Relaxed structures: PdZnF4

In PdZnF4, one F atom in 16 was replaced by O, Cl or Br. All runs used one cell of 24 atoms, in which the atoms and the lattice relaxed.

PdZnF4 (I-4), relaxed in HSE06:
{"group": "I-4", "cell": {"a": 6.706, "c": 4.406}, "sites": [["F", "8g", 0.084, 0.7814, 0.2487], ["Pd", "2c", 0, 0.5, 0.25], ["Zn", "2a", 0, 0, 0]]}

Cl substituting for F in PdZnF4 (I-4), 1 in 16, relaxed in PBEsol:
24
Lattice="-6.3976 0.007 -4.714 -0.0049 6.3216 4.7115 6.4794 0.0793 -4.8361" pbc="T T T"
Cl 1.288 1.012 -6.197
Pd 3.32 0.105 -6.071
F -2.438 1.809 -5.918
Zn -0.005 0.061 -4.653
F 5.796 1.422 -3.836
F -4.518 2.618 -3.738
F 0.767 5.048 -3.684
F -1.798 3.917 -3.584
F 1.889 2.524 -3.473
Pd 0.046 3.222 -3.545
F -0.675 1.39 -3.446
Zn -3.184 3.19 -2.478
Zn 3.286 3.186 -2.345
F -2.419 1.847 -1.337
F 2.591 4.597 -1.252
F 5.147 5.627 -1.291
F 1.393 0.673 -1.246
F -3.89 4.462 -1.223
Pd -3.177 6.295 -1.183
F -1.359 5.568 -1.054
Pd -0.007 3.185 1.124
F 0.648 5.037 1.233
F -1.874 3.786 1.284
Zn 0.053 6.271 4.624

Cl substituting for F in PdZnF4 (I-4), 1 in 16, relaxed in HSE06:
24
Lattice="-6.7126 0.0214 -4.6304 -0.0151 6.6148 4.6225 6.7719 0.0503 -4.7146" pbc="T T T"
Cl 1.349 0.851 -6.033
Pd 3.465 0.081 -5.948
F -2.757 1.882 -5.775
Zn -0.032 0.035 -4.445
F 6.199 1.482 -3.791
F 0.624 5.235 -3.686
F -4.809 2.86 -3.614
Pd 0.034 3.371 -3.47
F -1.857 3.943 -3.52
F 1.922 2.801 -3.364
F -0.556 1.493 -3.318
Zn -3.344 3.346 -2.464
Zn 3.41 3.317 -2.272
F -2.697 1.894 -1.379
F 1.5 0.537 -1.25
F 5.334 6.037 -1.29
F -3.909 4.717 -1.243
F 2.857 4.821 -1.21
Pd -3.349 6.603 -1.149
F -1.485 6.02 -0.944
Pd -0.019 3.308 1.126
F -1.923 3.795 1.29
F 0.515 5.198 1.272
Zn 0.031 6.577 4.48

Br substituting for F in PdZnF4 (I-4), 1 in 16, relaxed in PBEsol (doubtful):
24
Lattice="-6.3842 0.008 -4.7796 -0.028 6.294 4.8099 6.5207 0.0888 -4.9836" pbc="T T T"
Br 1.247 1.107 -6.36
Pd 3.376 0.116 -6.252
F -2.396 1.799 -6.025
Zn -0.013 0.071 -4.657
F 5.85 1.413 -4.078
F -4.492 2.642 -3.825
F 0.799 5.046 -3.825
Pd 0.068 3.231 -3.605
F -1.778 3.929 -3.629
F 1.91 2.53 -3.525
F -0.663 1.406 -3.446
Zn -3.168 3.188 -2.533
Zn 3.323 3.172 -2.401
F -2.396 1.845 -1.392
F 5.18 5.572 -1.394
F 1.415 0.668 -1.32
F 2.614 4.584 -1.32
F -3.886 4.428 -1.247
Pd -3.169 6.258 -1.183
F -1.365 5.517 -0.977
Pd -0.011 3.162 1.133
F -1.887 3.721 1.342
F 0.621 5.016 1.321
Zn 0.053 6.219 4.64

Br substituting for F in PdZnF4 (I-4), 1 in 16, relaxed in HSE06:
24
Lattice="-6.7272 0.0211 -4.6848 -0.0428 6.6114 4.7154 6.8383 0.0456 -4.8413" pbc="T T T"
Br 1.297 0.889 -6.157
Pd 3.526 0.079 -6.117
F -2.757 1.873 -5.824
Zn -0.043 0.037 -4.371
F 6.291 1.464 -4.035
F 0.649 5.243 -3.853
F -4.814 2.888 -3.696
F -1.836 3.96 -3.567
Pd 0.061 3.394 -3.517
F 4.9 3.76 -3.474
F 1.951 2.832 -3.397
F -0.524 1.524 -3.264
Zn -3.345 3.36 -2.539
Zn 3.455 3.298 -2.301
F -2.713 1.896 -1.459
F 1.531 0.513 -1.366
F 5.38 6.025 -1.426
F -3.906 4.696 -1.275
F 2.909 4.812 -1.25
Pd -3.365 6.585 -1.124
F -1.523 6.005 -0.78
Pd -0.024 3.284 1.139
F 0.48 5.169 1.399
Zn 0.022 6.561 4.448
